ScHfAu2 (Fm-3m)

ScHfAu2 was derived from ScHfIr2 (I4/mmm) by replacing Ir by Au.

Structure relaxed by r2SCAN in our DFT code. Relaxed separately: PBEsol (our DFT code).

Computing times, on virtual CPUs of a shared Intel Xeon server
Method | k-points | One run
r2SCAN (our DFT code) | 11×11×11 | 73 s on 1 CPU
r2SCAN (VASP) | 11×11×11 | not given
PBEsol (our DFT code) | 11×11×11 | 74 s on 1 CPU
LAK (VASP) | 11×11×11 | not given
HSE06 (our DFT code) | 9×9×9 | 56 s on 6 CPUs
HISS+SOC (our DFT code) | 9×9×9 | 2.8 min on 16 CPUs
RPA@r2SCAN (VASP) | n/a | not given
One run is the wall time to compute the 4-atom cell from scratch, at fixed geometry with those k-points, plus any analysis of its bands, orbitals and charges, which differs between methods. The RPA's time for a cell covers about twenty starts of its program, on the primitive cell and several k-meshes, which count as one run.

A machine-learned potential finds that this structure, once disturbed, distorts and gains at least 44 meV per atom. The plasma energy is the unscreened one, from the bands' slopes on the Fermi surface, which was sampled on a fine grid of its own, and not on the k-mesh. It is not the plasmon's energy, which is shifted by transitions between bands. Among metals that have been measured, Drude fits to optical data mostly come within 10% of such values for simple and noble metals. They are up to about 40% lower for transition metals and their compounds, and lower still for strongly correlated ones. Spin-orbit coupling can matter with Au and Hf: in tests on metals with 5d elements, it lowered the plasma energy by 5% typically and 17% at most. The product ρλ of resistivity and mean free path follows from the Fermi surface alone, which was sampled on a fine grid of its own, and not on the k-mesh. It assumes one mean free path λ for all electrons, and gives neither ρ nor λ by itself. The smaller it is, the less resistivity a thin film's or wire's surfaces add. As a guide to real films it is rough: among metals that have been measured, fits to resistivity against thickness match it for some, and are larger for most, at times tenfold. Spin-orbit coupling can matter with Au and Hf: in tests on W and Pt, it raised ρλ by 10 to 25%.

The crystal is cubic, Fm-3m (No. 225), with a = 6.768 Å. Its sites are Sc 4a (0, 0, 0); Hf 4b (0, 0, 1/2); Au 8c (1/4, 1/4, 1/4).

Property | r2SCAN | PBEsol
Formation energy (eV/atom) | −0.640 | −0.628
Volume per atom (Å³) | 19.38 | 18.92
Drude plasma energy (mean over directions), in eV | 5.30 | 5.34
Resistivity times mean free path, ρλ (mean over directions), in 10⁻¹⁶ Ω m² | 9.01 | 8.39

It has no band gap in r2SCAN, and the states at the Fermi level are mainly Hf d and Sc d. It has none in HSE06 or HISS+SOC either.

At 0 K, PBEsol finds no imaginary vibration at the zone centre, though the machine-learned potential PET-OMat-S finds it unstable, with imaginary vibration in a supercell of 32 atoms (down to 36i cm⁻¹). The RPA's numerical error is about 5 meV per atom in a crystal with a clear gap and 15 in one without, or at times three times that, so it doesn't resolve smaller differences. In RPA@r2SCAN (VASP), at the r2SCAN geometry, this crystal's formation energy from the elements is −0.576 eV/atom.